Relaxed structures: Ti2CN

Hydrostatic pressure was applied to Ti2CN. The atoms and the lattice relaxed at each pressure.

Ti2CN (R-3m), at 2.5 GPa, relaxed in PBEsol:
{"group": "R-3m", "cell": {"a": 2.994, "c": 14.693}, "sites": [["C", "3a", 0, 0, 0], ["N", "3b", 0, 0, 0.5], ["Ti", "6c", 0, 0, 0.2504]]}

Ti2CN (R-3m), at 5 GPa, relaxed in PBEsol:
{"group": "R-3m", "cell": {"a": 2.985, "c": 14.652}, "sites": [["C", "3a", 0, 0, 0], ["N", "3b", 0, 0, 0.5], ["Ti", "6c", 0, 0, 0.2504]]}

Ti2CN (R-3m), at 7.5 GPa, relaxed in PBEsol:
{"group": "R-3m", "cell": {"a": 2.978, "c": 14.612}, "sites": [["C", "3a", 0, 0, 0], ["N", "3b", 0, 0, 0.5], ["Ti", "6c", 0, 0, 0.2503]]}

Ti2CN (R-3m), at 10 GPa, relaxed in PBEsol:
{"group": "R-3m", "cell": {"a": 2.97, "c": 14.574}, "sites": [["C", "3a", 0, 0, 0], ["N", "3b", 0, 0, 0.5], ["Ti", "6c", 0, 0, 0.2503]]}
